Computed properties of Ba2Hf2SiCl5 (Immm)

Ba2Hf2SiCl5 was built from Sr2Hf2SiCl5 (C2/m; itself made from La4SiI5 by substitution) by replacing Sr by Ba.

PBEsol: plane-wave DFT (VASP), gave the structure
PET-OMAD-S: machine-learned potential, relaxed for itself

Computing times, on virtual CPUs of a shared server
Method | k-points | One run
PBEsol (VASP) | 8×8×8 | not given
r2SCAN (GPAW) | 8×8×8 | 16 min on 8 CPUs
PET-OMAD-S | n/a | under 1 s on 1 CPU
One run is the wall time to compute the 10-atom cell from scratch, at fixed geometry with those k-points, plus any analysis of its bands, orbitals and charges, which differs between methods.

A machine-learned potential finds that this structure, once disturbed, distorts and gains at least 54 meV per atom. The density of states is a broadened average over interpolated bands, and can be 20% or more from the value at the Fermi level itself.

data_Ba2Hf2SiCl5
_symmetry_space_group_name_H-M 'Immm'
_symmetry_Int_Tables_number 71
_cell_length_a 3.942
_cell_length_b 7.79
_cell_length_c 16.502
_cell_angle_alpha 90
_cell_angle_beta 90
_cell_angle_gamma 90
loop_
_atom_site_label
_atom_site_fract_x
_atom_site_fract_y
_atom_site_fract_z
Si1 0 0 0
Cl1 0 0.2114 0.3495
Cl2 0 0.5 0
Ba1 0 0 0.1842
Hf1 0.5 0.2102 0

Property | Method and value
Formation energy (eV/atom) | PBEsol gives −1.574, PET-OMAD-S gives −1.595
Volume per atom (Å³) | PBEsol gives 25.34, PET-OMAD-S gives 25.28
Bulk modulus (GPa) | PET-OMAD-S gives 39
Density of states at E_F (states/eV per atom) | PBEsol gives 0.27

It has no band gap in PBEsol, and the states at the Fermi level are mainly Hf d. Local-orbital vdW-DF2 in the program SIESTA disagrees on the volume per atom, giving 29.42 Å³.

At 0 K, PET-OMAD-S finds it unstable, with imaginary vibration at the zone centre (down to 58i cm⁻¹).